Relaxed structures: Sb2SeTe2

In Sb2SeTe2, one Te atom in 14 was replaced by As, I or Bi. All runs used one cell of 35 atoms, in which the atoms and the lattice relaxed.

As substituting for Te in Sb2SeTe2 (R-3m), 1 in 14, relaxed in PBE+D3(BJ) (VASP):
{"group": "R3", "cell": {"a": 11.0, "c": 29.297}, "sites": [["As", "3a", 0, 0, 0.7145], ["Sb", "3a", 0, 0, 0.1066], ["Sb", "3a", 0, 0, 0.8945], ["Sb", "9b", 0.0445, 0.2232, 0.7685], ["Sb", "9b", 0.0476, 0.2394, 0.5611], ["Sb", "9b", 0.1412, 0.7106, 0.8935], ["Sb", "9b", 0.1439, 0.7167, 0.1066], ["Se", "3a", 0, 0, 0.5], ["Se", "9b", 0.0469, 0.2369, 0.1676], ["Se", "9b", 0.1421, 0.7148, 0.5003], ["Te", "3a", 0, 0, 0.2878], ["Te", "9b", 0.0484, 0.2385, 0.9543], ["Te", "9b", 0.0504, 0.2394, 0.3793], ["Te", "9b", 0.1421, 0.7143, 0.7126], ["Te", "9b", 0.1447, 0.7135, 0.2883]]}

I substituting for Te in Sb2SeTe2 (R-3m), 1 in 14, relaxed in PBE+D3(BJ) (VASP):
{"group": "R3", "cell": {"a": 11.191, "c": 28.994}, "sites": [["I", "3a", 0, 0, 0.713], ["Sb", "3a", 0, 0, 0.1049], ["Sb", "3a", 0, 0, 0.8926], ["Sb", "9b", 0.0499, 0.2377, 0.5598], ["Sb", "9b", 0.0503, 0.2524, 0.7767], ["Sb", "9b", 0.141, 0.7105, 0.1056], ["Sb", "9b", 0.1424, 0.7169, 0.8949], ["Se", "3a", 0, 0, 0.4998], ["Se", "9b", 0.0465, 0.2391, 0.1651], ["Se", "9b", 0.1424, 0.7137, 0.5001], ["Te", "3a", 0, 0, 0.2867], ["Te", "9b", 0.0447, 0.2369, 0.3798], ["Te", "9b", 0.0466, 0.2369, 0.9532], ["Te", "9b", 0.1428, 0.7158, 0.286], ["Te", "9b", 0.1436, 0.7155, 0.7131]]}

Bi substituting for Te in Sb2SeTe2 (R-3m), 1 in 14, relaxed in PBE+D3(BJ) (VASP):
{"group": "R3", "cell": {"a": 11.053, "c": 29.405}, "sites": [["Bi", "3a", 0, 0, 0.2943], ["Sb", "3a", 0, 0, 0.1056], ["Sb", "3a", 0, 0, 0.8929], ["Sb", "9b", 0.0463, 0.8083, 0.5592], ["Sb", "9b", 0.0476, 0.8111, 0.774], ["Sb", "9b", 0.142, 0.4266, 0.1056], ["Sb", "9b", 0.1473, 0.4342, 0.897], ["Se", "3a", 0, 0, 0.4996], ["Se", "9b", 0.0478, 0.8099, 0.1659], ["Se", "9b", 0.1462, 0.429, 0.4985], ["Te", "3a", 0, 0, 0.7132], ["Te", "9b", 0.0469, 0.8099, 0.9529], ["Te", "9b", 0.048, 0.8082, 0.3795], ["Te", "9b", 0.1427, 0.4287, 0.7127], ["Te", "9b", 0.1432, 0.43, 0.2862]]}
